Relaxed structures: TiV3O8

The amount of Sc in TiV3O8 was varied, by putting it in place of one V atom (site 2 of 2) in cells of 48 and 24 atoms. In each cell the atoms and the lattice relaxed.

TiV3O8 (P2/m), spin-polarized, relaxed in PBEsol:
{"group": "P2/m", "cell": {"a": 4.55, "b": 2.84, "c": 9.119, "beta": 90.33}, "sites": [["O", "2m", 0.2952, 0, 0.8507], ["O", "2m", 0.3096, 0, 0.3453], ["O", "2n", 0.1986, 0.5, 0.6012], ["O", "2n", 0.2052, 0.5, 0.099], ["Ti", "1c", 0, 0, 0.5], ["V", "1a", 0, 0, 0], ["V", "2n", 0.4975, 0.5, 0.2452]]}

Sc substituting for V (site 2 of 2) in TiV3O8 (P2/m), 8.33% Sc, spin-polarized, relaxed in PBEsol:
48
Lattice="-4.5602 5.731 -0.0042 -4.5602 -5.731 -0.0042 -4.5519 0 9.1321" pbc="T T T"
V -4.534 -2.837 -0.003
V -9.094 -0.029 -0.007
O -5.381 1.433 0.763
O -5.444 -4.298 0.904
O -5.512 -1.415 0.893
O -5.512 4.28 0.893
O -3.245 -2.666 1.334
O -7.805 -0.2 1.33
O -3.197 0.029 1.351
O -3.197 2.836 1.351
V -6.796 -4.298 2.23
Sc -6.862 1.433 2.204
V -6.86 -1.504 2.26
V -2.299 -1.362 2.264
O -5.969 -2.893 3.163
O -5.948 -0.142 3.153
O -10.529 0.028 3.158
O -5.948 3.008 3.153
O -3.674 1.433 3.626
O -8.198 -1.433 3.674
O -3.638 -1.432 3.678
O -8.268 1.433 3.703
Ti -4.625 0.012 4.509
Ti -4.625 2.854 4.509
Ti -9.078 -0.001 4.618
Ti -9.078 2.866 4.618
O -10.015 -1.434 5.503
O -5.455 -1.432 5.507
O -10.024 1.433 5.528
O -5.468 1.433 5.459
O -7.709 -2.878 5.99
O -7.683 0.008 5.986
O -3.149 0.012 5.994
O -7.683 2.858 5.986
V -6.867 -4.298 6.856
V -6.829 -1.462 6.854
V -11.389 -1.404 6.85
V -6.849 1.433 6.98
O -10.449 -2.874 7.76
O -10.475 -0.023 7.761
O -5.889 0.008 7.764
O -10.475 2.889 7.761
O -8.18 -1.397 8.188
O -8.171 1.433 8.209
O -8.18 4.262 8.188
O -8.166 -4.298 8.276
V -9.137 -0.074 9.119
V -9.137 2.94 9.119

Sc substituting for V (site 2 of 2) in TiV3O8 (P2/m), 16.7% Sc, spin-polarized, relaxed in PBEsol:
24
Lattice="-4.5833 2.9064 0.0104 4.5833 2.9064 -0.0104 0.0209 2.9064 -9.1895" pbc="T T T"
O -0.793 4.36 -8.271
O -0.833 7.266 -8.344
O -3.148 5.651 -7.854
O 1.435 5.975 -7.865
V -2.144 4.36 -7.11
Sc 2.249 4.36 -6.882
O -1.406 3.053 -5.974
O -1.406 5.666 -5.974
O -3.793 4.36 -5.446
O 0.881 4.36 -5.346
Ti -0.076 2.897 -4.633
Ti -0.076 5.822 -4.633
O 3.603 4.36 -3.669
O -0.939 4.36 -3.545
O 1.4 2.845 -3.117
O 1.4 5.874 -3.117
V -2.406 4.36 -2.382
V 2.411 4.36 -2.213
O 3.244 2.957 -1.35
O -1.339 2.856 -1.34
O 0.954 4.36 -0.996
O 0.966 1.453 -0.846
V 0.024 2.997 -0.088
V 0.024 5.722 -0.088
